Relaxed structures: ScMn2B6

In ScMn2B6, the spins of the Mn atoms were started parallel, alternating in sign from one plane of Mn to the next, or absent. Indices refer to the conventional cell of the ordered crystal (Immm). The atoms, the lattice and the sizes of the moments relaxed in each state.

ScMn2B6 (Immm), spins ferromagnetic, relaxed in r2SCAN (VASP):
{"group": "Immm", "cell": {"a": 3.036, "b": 6.235, "c": 8.226}, "sites": [["B", "4h", 0, 0.147, 0.5], ["B", "8l", 0, 0.2401, 0.3052], ["Mn", "4j", 0, 0.5, 0.1547], ["Sc", "2a", 0, 0, 0]]}

ScMn2B6 (Immm), spins ferromagnetic, relaxed in PBEsol (VASP):
{"group": "Immm", "cell": {"a": 3.005, "b": 6.061, "c": 8.288}, "sites": [["B", "4h", 0, 0.1495, 0.5], ["B", "8l", 0, 0.2444, 0.3062], ["Mn", "4j", 0, 0.5, 0.1516], ["Sc", "2a", 0, 0, 0]]}

ScMn2B6 (Immm), spins alternating (010) planes, relaxed in r2SCAN (VASP):
{"group": "Immm", "cell": {"a": 3.041, "b": 6.269, "c": 8.24}, "sites": [["B", "4h", 0, 0.1481, 0.5], ["B", "8l", 0, 0.2394, 0.3046], ["Mn", "4j", 0, 0.5, 0.1539], ["Sc", "2a", 0, 0, 0]]}

ScMn2B6 (Immm), spins alternating (010) planes, relaxed in PBEsol (VASP):
{"group": "Immm", "cell": {"a": 3.013, "b": 6.064, "c": 8.275}, "sites": [["B", "4h", 0, 0.1495, 0.5], ["B", "8l", 0, 0.2439, 0.3059], ["Mn", "4j", 0, 0.5, 0.1513], ["Sc", "2a", 0, 0, 0]]}

ScMn2B6 (started in Immm), spins alternating (110) planes, relaxed in r2SCAN (VASP):
{"group": "C2/m", "cell": {"a": 6.938, "b": 8.304, "c": 6.006, "beta": 115.78}, "sites": [["B", "4i", 0.1507, 0.5, 0.8263], ["B", "4i", 0.1507, 0.5, 0.3263], ["B", "8j", 0.2439, 0.3071, 0.3718], ["B", "8j", 0.2439, 0.3071, 0.8718], ["Mn", "4g", 0, 0.3455, 0], ["Mn", "4h", 0, 0.3455, 0.5], ["Sc", "4i", 0.0001, 0, 0.25]]}

ScMn2B6 (Immm), spins alternating (110) planes, relaxed in PBEsol (VASP):
{"group": "Immm", "cell": {"a": 2.992, "b": 6.091, "c": 8.262}, "sites": [["B", "4h", 0, 0.1489, 0.5], ["B", "8l", 0, 0.2453, 0.3066], ["Mn", "4j", 0, 0.5, 0.1528], ["Sc", "2a", 0, 0, 0]]}

ScMn2B6 (Immm), no spin, relaxed in r2SCAN (VASP):
{"group": "Immm", "cell": {"a": 3.0, "b": 6.16, "c": 8.24}, "sites": [["B", "4h", 0, 0.1479, 0.5], ["B", "8l", 0, 0.2448, 0.3065], ["Mn", "4j", 0, 0.5, 0.154], ["Sc", "2a", 0, 0, 0]]}

ScMn2B6 (Immm), no spin, relaxed in PBEsol (VASP):
{"group": "Immm", "cell": {"a": 2.994, "b": 6.082, "c": 8.268}, "sites": [["B", "4h", 0, 0.1492, 0.5], ["B", "8l", 0, 0.2455, 0.3067], ["Mn", "4j", 0, 0.5, 0.1525], ["Sc", "2a", 0, 0, 0]]}
